Relaxed structures: SnGeBr2I2

In SnGeBr2I2, one Sn atom in 4 was replaced by Ga, Sb or Bi. All runs used one cell of 24 atoms, in which the atoms and the lattice relaxed.

SnGeBr2I2 (P2/m), relaxed in rVV10:
{"group": "P2/m", "cell": {"a": 6.674, "b": 4.289, "c": 7.47, "beta": 92.22}, "sites": [["Br", "2m", 0.2368, 0, 0.6614], ["Ge", "1f", 0, 0.5, 0.5], ["I", "2n", 0.2929, 0.5, 0.1941], ["Sn", "1a", 0, 0, 0]]}

Ga substituting for Sn in SnGeBr2I2 (P2/m), 1 in 4, relaxed in rVV10:
{"group": "C2/m", "cell": {"a": 13.369, "b": 16.966, "c": 9.756, "beta": 130.78}, "sites": [["Br", "4i", 0.2117, 0, 0.6603], ["Br", "4i", 0.2202, 0.5, 0.6745], ["Br", "8j", 0.2108, 0.2475, 0.662], ["Ga", "2a", 0, 0, 0], ["Ge", "8j", 0.249, 0.124, 0.4945], ["I", "8j", 0.0473, 0.3746, 0.8006], ["I", "8j", 0.0526, 0.1189, 0.8204], ["Sn", "2b", 0, 0.5, 0], ["Sn", "4g", 0, 0.2491, 0]]}

Sb substituting for Sn in SnGeBr2I2 (P2/m), 1 in 4, relaxed in rVV10:
{"group": "C2/m", "cell": {"a": 13.161, "b": 17.368, "c": 9.759, "beta": 129.72}, "sites": [["Br", "4i", 0.2144, 0, 0.6604], ["Br", "4i", 0.2206, 0.5, 0.6732], ["Br", "8j", 0.2124, 0.2488, 0.6621], ["Ge", "8j", 0.2484, 0.3739, 0.4978], ["I", "8j", 0.0477, 0.1215, 0.807], ["I", "8j", 0.0498, 0.3743, 0.8061], ["Sb", "2a", 0, 0, 0], ["Sn", "2b", 0, 0.5, 0], ["Sn", "4g", 0, 0.2511, 0]]}

Bi substituting for Sn in SnGeBr2I2 (P2/m), 1 in 4, relaxed in rVV10:
{"group": "C2/m", "cell": {"a": 13.093, "b": 17.161, "c": 9.931, "beta": 129.6}, "sites": [["Bi", "2a", 0, 0, 0], ["Br", "4i", 0.1904, 0.5, 0.6355], ["Br", "4i", 0.2163, 0, 0.6616], ["Br", "8j", 0.2123, 0.2484, 0.6622], ["Ge", "8j", 0.2381, 0.3758, 0.4934], ["I", "8j", 0.0384, 0.1204, 0.7969], ["I", "8j", 0.061, 0.3729, 0.8218], ["Sn", "2b", 0, 0.5, 0], ["Sn", "4g", 0, 0.2507, 0]]}
